Crystal record: AgCuSe2 (P21/c)

AgCuSe2 was derived from AgCuO2 (P21/c) by replacing O by Se.

How was it computed?
We optimised the atoms and lattice with plane-wave r2SCAN in VASP, keeping the symmetry. For comparison we relaxed it with PBEsol (VASP) and the machine-learned potential MACE-MPA-0.

Computing times, on virtual CPUs of a shared Intel Xeon server
Method | k-points | One run
r2SCAN (VASP) | 6×10×7 | not given
PBEsol (VASP) | 6×10×7 | not given
LAK (VASP) | 6×10×7 | not given
TASK (VASP) | 6×10×7 | not given
HSE06 (VASP) | 3×6×4 | not given
MACE-MPA-0 | n/a | under 1 s on 1 CPU
PBEsol+DMFT (w2dynamics) | 8×6×6 | 12 min on 8 CPUs
One run is the wall time to compute the 8-atom cell from scratch, at fixed geometry with those k-points, plus any analysis of its bands, orbitals and charges, which differs between methods. DMFT's k-points and times are for primitive cells, which can have fewer atoms, and one run covers its bands and all the iterations of its loop.

Optical values are for the mean permittivity over polarisations, from direct transitions, broadened by 0.1 eV or more, and lack excitons, local fields and phonons. They have a k-mesh of their own (10×14×10), which can leave them a few per cent off. Free electrons have Gaussian fillings of 0.2 eV here, and an assumed damping of 0.1 eV. In tests on known metals, the reflectance of orange or red light was typically 5 points off, but up to 30 in coloured ones such as copper and gold. In tests on known crystals, the index and extinction at 193 nm were typically 0.1 off, and at times 0.6. The density of states is a broadened average over interpolated bands, and can be 20% or more from the value at the Fermi level itself.

Where are the atoms?
Monoclinic, P21/c (No. 14), with a = 6.305 Å, b = 4.327 Å, c = 6.279 Å, β = 106.3°
Se 4e (0.277, 0.365, 0.255)
Cu 2d (1/2, 0, 1/2)
Ag 2a (0, 0, 0)

What does the calculation predict?
Property | r2SCAN | PBEsol | MACE-MPA-0
Formation energy (eV/atom) | −0.122 | −0.062 | −0.062
Volume per atom (Å³) | 20.55 | 19.45 | 21.29
Reflectance at 589 nm (%) | 49.5 | 55.4 | n/a
Refractive index at 589 nm | 1.73 | 1.76 | n/a
Extinction coefficient at 193 nm | 1.80 | 1.83 | n/a
Bulk modulus (GPa) | n/a | n/a | 35
Density of states at E_F (states/eV per atom) | 0.34 | 0.35 | n/a

It has no band gap in r2SCAN. Dynamical mean-field theory (PBEsol+DMFT in w2dynamics; U = 9.4 eV and J = 0.98 eV on Cu d; a static U of 3 eV on Se p) describes the paramagnet at 600 K. Such results depend on U and J, and some true Mott insulators stay metals. The paramagnet is a Fermi liquid. It has a mass enhancement of 1.0 and no large unscreened d moment.

What is known of its stability?
At 0 K, MACE-MPA-0 finds no imaginary vibration in a supercell of 64 atoms.